Relaxed structures: CuGaTe2

The outermost plane of Te on both faces of a (110) film of CuGaTe2 was replaced by S or Se. The film has 16 atoms in its cell. They relaxed, at the in-plane lattice that an earlier step gave it.

A (110) film of CuGaTe2, about 8 Å thick, relaxed in PBEsol (GPAW):
16
Lattice="7.3267 0.0013 0 -2.4328 6.911 0 0 0 19.4741" pbc="T T F"
Te 3.632 2.548 6.241
Te -1.19 6.047 6.459
Cu 3.402 0.25 7.126
Ga 5.75 3.559 7.182
Cu 2.719 3.341 8.497
Te 2.505 5.909 8.631
Ga -2.353 6.859 8.671
Te 0.231 2.591 8.807
Te 3.894 2.592 10.667
Te -1.158 5.908 10.843
Ga 1.31 6.859 10.803
Cu -0.944 3.34 10.977
Cu 7.065 0.251 12.348
Ga 2.087 3.559 12.293
Te 2.474 6.047 13.015
Te -0.032 2.548 13.233

A (110) film of CuGaTe2, about 8 Å thick, relaxed in LDA (CP2K):
16
Lattice="7.3267 0.0013 0 -2.4328 6.911 0 0 0 19.4741" pbc="T T F"
Te 3.639 2.568 6.297
Te -1.189 6.037 6.495
Cu 3.4 0.254 7.132
Ga 5.783 3.549 7.177
Cu 2.692 3.356 8.536
Te 2.506 5.914 8.633
Ga -2.361 6.853 8.685
Te 0.227 2.575 8.8
Te 3.89 2.575 10.674
Te -1.158 5.913 10.841
Ga 1.302 6.853 10.789
Cu -0.972 3.355 10.938
Cu 7.063 0.254 12.342
Ga 2.119 3.548 12.297
Te 2.475 6.037 12.98
Te -0.024 2.567 13.178

A (110) film of CuGaTe2, about 8 Å thick, with S for the outermost Te, relaxed in PBEsol (GPAW):
16
Lattice="7.3267 0.0013 0 -2.4328 6.911 0 0 0 19.9916" pbc="T T F"
Te -1.173 6.028 6.786
S 3.725 2.545 6.855
Cu 3.411 0.44 7.443
Ga 5.647 3.522 7.505
Cu 2.767 3.304 8.759
Te 2.478 5.887 8.841
Te 0.228 2.556 9.017
Ga -2.386 6.822 8.972
Te 3.891 2.556 10.975
Ga 1.277 6.823 11.02
Cu -0.896 3.303 11.233
Te -1.186 5.887 11.15
Cu 7.074 0.441 12.548
Ga 1.983 3.521 12.487
S 0.061 2.545 13.136
Te 2.49 6.029 13.206

A (110) film of CuGaTe2, about 8 Å thick, with S for the outermost Te, relaxed in LDA (CP2K):
16
Lattice="7.3267 0.0013 0 -2.4328 6.911 0 0 0 19.9916" pbc="T T F"
Te -1.172 6.014 6.831
S 3.732 2.553 6.928
Cu 3.412 0.454 7.462
Ga 5.649 3.503 7.515
Cu 2.755 3.317 8.788
Te 2.484 5.893 8.844
Te 0.227 2.545 9.001
Ga -2.391 6.824 8.99
Te 3.89 2.546 10.99
Ga 1.272 6.825 11.002
Te -1.179 5.893 11.148
Cu -0.908 3.316 11.203
Cu 7.076 0.455 12.53
Ga 1.985 3.503 12.476
S 0.068 2.553 13.064
Te 2.492 6.015 13.16

A (110) film of CuGaTe2, about 8 Å thick, with Se for the outermost Te, relaxed in PBEsol (GPAW):
16
Lattice="7.3267 0.0013 0 -2.4328 6.911 0 0 0 19.9916" pbc="T T F"
Se 3.687 2.551 6.71
Te -1.18 6.036 6.753
Cu 3.397 0.353 7.421
Ga 5.689 3.537 7.479
Cu 2.749 3.323 8.772
Te 2.491 5.898 8.863
Te 0.234 2.57 9.033
Ga -2.37 6.837 8.953
Te 3.898 2.57 10.958
Ga 1.293 6.837 11.039
Te -1.173 5.897 11.129
Cu -0.915 3.323 11.22
Ga 2.026 3.536 12.512
Cu 7.06 0.354 12.571
Te 2.483 6.036 13.239
Se 0.023 2.551 13.282

A (110) film of CuGaTe2, about 8 Å thick, with Se for the outermost Te, relaxed in LDA (CP2K):
16
Lattice="7.3267 0.0013 0 -2.4328 6.911 0 0 0 19.9916" pbc="T T F"
Se 3.693 2.563 6.775
Te -1.179 6.025 6.794
Cu 3.397 0.365 7.432
Ga 5.706 3.523 7.481
Cu 2.729 3.334 8.803
Te 2.494 5.902 8.865
Te 0.232 2.556 9.022
Ga -2.377 6.835 8.97
Te 3.895 2.557 10.969
Ga 1.286 6.836 11.022
Te -1.169 5.902 11.127
Cu -0.934 3.334 11.189
Ga 2.042 3.522 12.511
Cu 7.061 0.365 12.559
Se 0.03 2.562 13.217
Te 2.485 6.026 13.198
